Relaxed structures: SrAg2Si2

Hydrostatic pressure was applied to SrAg2Si2. The atoms and the lattice relaxed at each pressure.

SrAg2Si2 (I4/mmm), relaxed in LDA (SIESTA):
{"group": "I4/mmm", "cell": {"a": 4.312, "c": 10.292}, "sites": [["Ag", "4d", 0, 0.5, 0.25], ["Si", "4e", 0, 0, 0.3871], ["Sr", "2a", 0, 0, 0]]}

SrAg2Si2 (I4/mmm), at 1 GPa, relaxed in PBE (VASP):
{"group": "I4/mmm", "cell": {"a": 4.395, "c": 10.484}, "sites": [["Ag", "4d", 0, 0.5, 0.25], ["Si", "4e", 0, 0, 0.3887], ["Sr", "2a", 0, 0, 0]]}

SrAg2Si2 (I4/mmm), at 1 GPa, relaxed in LDA (SIESTA):
{"group": "I4/mmm", "cell": {"a": 4.294, "c": 10.271}, "sites": [["Ag", "4d", 0, 0.5, 0.25], ["Si", "4e", 0, 0, 0.3872], ["Sr", "2a", 0, 0, 0]]}

SrAg2Si2 (I4/mmm), at 2 GPa, relaxed in PBE (VASP):
{"group": "I4/mmm", "cell": {"a": 4.374, "c": 10.453}, "sites": [["Ag", "4d", 0, 0.5, 0.25], ["Si", "4e", 0, 0, 0.3888], ["Sr", "2a", 0, 0, 0]]}

SrAg2Si2 (I4/mmm), at 2 GPa, relaxed in LDA (SIESTA):
{"group": "I4/mmm", "cell": {"a": 4.277, "c": 10.248}, "sites": [["Ag", "4d", 0, 0.5, 0.25], ["Si", "4e", 0, 0, 0.3873], ["Sr", "2a", 0, 0, 0]]}

SrAg2Si2 (I4/mmm), at 3 GPa, relaxed in PBE (VASP):
{"group": "I4/mmm", "cell": {"a": 4.354, "c": 10.423}, "sites": [["Ag", "4d", 0, 0.5, 0.25], ["Si", "4e", 0, 0, 0.3888], ["Sr", "2a", 0, 0, 0]]}

SrAg2Si2 (I4/mmm), at 3 GPa, relaxed in LDA (SIESTA):
{"group": "I4/mmm", "cell": {"a": 4.261, "c": 10.225}, "sites": [["Ag", "4d", 0, 0.5, 0.25], ["Si", "4e", 0, 0, 0.3875], ["Sr", "2a", 0, 0, 0]]}

SrAg2Si2 (I4/mmm), at 4 GPa, relaxed in PBE (VASP):
{"group": "I4/mmm", "cell": {"a": 4.335, "c": 10.395}, "sites": [["Ag", "4d", 0, 0.5, 0.25], ["Si", "4e", 0, 0, 0.3888], ["Sr", "2a", 0, 0, 0]]}

SrAg2Si2 (I4/mmm), at 4 GPa, relaxed in LAK (VASP):
{"group": "I4/mmm", "cell": {"a": 4.361, "c": 10.587}, "sites": [["Ag", "4d", 0, 0.5, 0.25], ["Si", "4e", 0, 0, 0.3928], ["Sr", "2a", 0, 0, 0]]}

SrAg2Si2 (I4/mmm), at 4 GPa, relaxed in LDA (SIESTA):
{"group": "I4/mmm", "cell": {"a": 4.247, "c": 10.201}, "sites": [["Ag", "4d", 0, 0.5, 0.25], ["Si", "4e", 0, 0, 0.3875], ["Sr", "2a", 0, 0, 0]]}
